Relaxed structures: Sn3Ge5

In Sn3Ge5, a fraction x of the Ge atoms was replaced by C. Every composition used one cell of 8 atoms with 5 of these sites, and the atoms and the lattice relaxed.

Sn3Ge5 (P-43m), relaxed in revTPSS (VASP):
{"group": "P-43m", "cell": {"a": 6.035}, "sites": [["Ge", "1a", 0, 0, 0], ["Ge", "4e", 0.241, 0.241, 0.759], ["Sn", "3c", 0, 0.5, 0.5]]}

Sn3Ge4C (R3m), relaxed in r2SCAN (VASP):
{"group": "R3m", "cell": {"a": 8.156, "c": 9.901}, "sites": [["C", "3a", 0, 0, 0.7588], ["Ge", "3a", 0, 0, 0.974], ["Ge", "9b", 0.015, 0.5075, 0.7462], ["Sn", "9b", 0.181, 0.3619, 0.3429]]}

Sn3Ge4C (R3m), relaxed in PBEsol (VASP):
{"group": "R3m", "cell": {"a": 8.134, "c": 9.868}, "sites": [["C", "3a", 0, 0, 0.7581], ["Ge", "3a", 0, 0, 0.9716], ["Ge", "9b", 0.0163, 0.5082, 0.7464], ["Sn", "9b", 0.1814, 0.3628, 0.3437]]}

Sn3Ge4C (R3m), relaxed in revTPSS (VASP):
{"group": "R3m", "cell": {"a": 8.172, "c": 9.923}, "sites": [["C", "3a", 0, 0, 0.7576], ["Ge", "3a", 0, 0, 0.9723], ["Ge", "9b", 0.0159, 0.508, 0.7466], ["Sn", "9b", 0.1812, 0.3624, 0.3435]]}

Sn3Ge2C3 (R3m), relaxed in r2SCAN (VASP):
{"group": "R3m", "cell": {"a": 7.334, "c": 9.118}, "sites": [["C", "9b", 0.0175, 0.5087, 0.7473], ["Ge", "3a", 0, 0, 0.0201], ["Ge", "3a", 0, 0, 0.7648], ["Sn", "9b", 0.0223, 0.5112, 0.9911]]}

Sn3Ge2C3 (R3m), relaxed in PBEsol (VASP):
{"group": "R3m", "cell": {"a": 7.3, "c": 9.104}, "sites": [["C", "9b", 0.0178, 0.5089, 0.7472], ["Ge", "3a", 0, 0, 0.0214], ["Ge", "3a", 0, 0, 0.7655], ["Sn", "9b", 0.0233, 0.5116, 0.9905]]}

Sn3Ge2C3 (R3m), relaxed in revTPSS (VASP):
{"group": "R3m", "cell": {"a": 7.342, "c": 9.16}, "sites": [["C", "9b", 0.0172, 0.5086, 0.7473], ["Ge", "3a", 0, 0, 0.0217], ["Ge", "3a", 0, 0, 0.7653], ["Sn", "9b", 0.0236, 0.5118, 0.9903]]}

Sn3GeC4 (P-43m), relaxed in r2SCAN (VASP):
{"group": "P-43m", "cell": {"a": 4.932}, "sites": [["C", "4e", 0.2369, 0.2369, 0.7631], ["Ge", "1a", 0, 0, 0], ["Sn", "3c", 0, 0.5, 0.5]]}

Sn3GeC4 (P-43m), relaxed in PBEsol (VASP):
{"group": "P-43m", "cell": {"a": 4.917}, "sites": [["C", "4e", 0.2368, 0.2368, 0.7632], ["Ge", "1a", 0, 0, 0], ["Sn", "3c", 0, 0.5, 0.5]]}

Sn3GeC4 (P-43m), relaxed in revTPSS (VASP):
{"group": "P-43m", "cell": {"a": 4.949}, "sites": [["C", "4e", 0.237, 0.237, 0.763], ["Ge", "1a", 0, 0, 0], ["Sn", "3c", 0, 0.5, 0.5]]}

Sn3C5 (P-43m), relaxed in revTPSS (VASP):
{"group": "P-43m", "cell": {"a": 4.707}, "sites": [["C", "1a", 0, 0, 0], ["C", "4e", 0.1991, 0.1991, 0.8009], ["Sn", "3c", 0, 0.5, 0.5]]}
